Ca2InCoO5 (Cc)

The starting structure is that of Ca2MnGaO5 (Cc), with Mn replaced by Co, and Ga replaced by In.

VASP relaxed the atoms and the lattice in PBE+U, with PBE PAW potentials (O, Ca_pv, Co, In_d), a 520 eV cutoff, Gaussian smearing of 0.05 eV, U = 3.32 eV on Co d and 4×4×5 k-points along the computed cell's own vectors. r2SCAN was run once at that geometry, with no U, from the same starting spins. The spins are collinear and spin–orbit coupling is left out, so no moment has an orbital part. An atom's moment is the part within a sphere round it, so the atoms' moments needn't add up to the cell's. In a test, such moments on V to Ni lay typically 0.2 to 0.4 μB from measured ordered moments. In a test, a search of spin orders like the one below ended with antiparallel spins for three in four known antiferromagnets, and with parallel ones for seven in eight ferromagnets.

Computing times, on virtual CPUs of a shared Intel Xeon server
Method | k-points | Work | Runs | Total CPU time
PBE+U (VASP) | 4×4×5 | 1 cell of 18 atoms, relaxed | 16 | 15 h
r2SCAN (VASP) | 4×4×5 | 1 cell of 18 atoms, fixed geometry | 1 | 2.5 h
A total includes any relaxation, mostly from another method's geometry, and further runs for band edges, spin states, other properties or references, whose cells and meshes can differ.

The PBE+U formation energy is against the pure elements, each relaxed by the same method but with no U on Co. It includes the fitted corrections of Wang et al. (2021) that the Materials Project uses: −0.687 eV for each O and −1.638 eV for each Co. In a test on known compounds, such values lay typically 0.05 eV per atom from measured enthalpies, and over 0.18 in one case of ten. It doesn't show whether the crystal is stable against other compounds.

Net spin moment of the 18-atom cell: PBE+U gives 0.00 μB, r2SCAN gives 0.00 μB
Formation energy: PBE+U gives −2.361 eV/atom
Volume: PBE+U gives 13.25 Å³ per atom

In PBE+U the state given has antiparallel spins that cancel, and a gap at the computed k-points. Its spins started with sizes of 4 μB on Co. The crystal was first relaxed from a start with parallel spins, and one other pattern of signs was then tried at that geometry. That lay 210 meV per atom of Co below the first state, so it was relaxed in its turn and is the one given. The first had parallel spins, with a net moment of 7.50 μB for this cell. An order that wasn't tried may lie lower. The same was done from low starting moments on Co, which ended 17 meV per atom higher, with up to 2.1 μB on Co. The relaxation kept the symmetry of the atoms and their starting spins. Any distortions of under 0.02 Å were then averaged out.

The crystal is monoclinic (Cc). Its 18-atom cell in JSON:
{"lattice_angstrom": [[8.2999, -2.8103, 0.103], [8.2999, 2.8103, 0.103], [-1.8335, 0.0, 5.0916]], "species": ["O", "O", "O", "O", "O", "O", "O", "O", "O", "O", "Ca", "Ca", "Ca", "Ca", "Co", "Co", "In", "In"], "fractional": [[0.1664, 0.8341, 0.3258], [0.8341, 0.1664, 0.8258], [0.2092, 0.5564, 0.6977], [0.7898, 0.4457, 0.4291], [0.5564, 0.2092, 0.1977], [0.4457, 0.7898, 0.9291], [0.2253, 0.2446, 0.7453], [0.7452, 0.7848, 0.7915], [0.7848, 0.7452, 0.2915], [0.2446, 0.2253, 0.2453], [0.4223, 0.8712, 0.4001], [0.5755, 0.1308, 0.6041], [0.8712, 0.4223, 0.9001], [0.1308, 0.5755, 0.1041], [0.4996, 0.9991, 0.0197], [0.9991, 0.4996, 0.5197], [0.2, 0.8, 0.7208], [0.8, 0.2, 0.2208]]}

Spin moments in μB, in the same order of atoms:
PBE+U: 0.00 0.00 −0.04 −0.05 0.04 0.05 −0.10 0.12 −0.12 0.10 0.00 0.00 0.00 0.00 2.95 −2.95 0.00 0.00
r2SCAN: 0.00 0.00 −0.05 −0.06 0.05 0.06 −0.12 0.15 −0.15 0.12 0.00 0.00 0.00 0.00 2.89 −2.89 0.00 0.00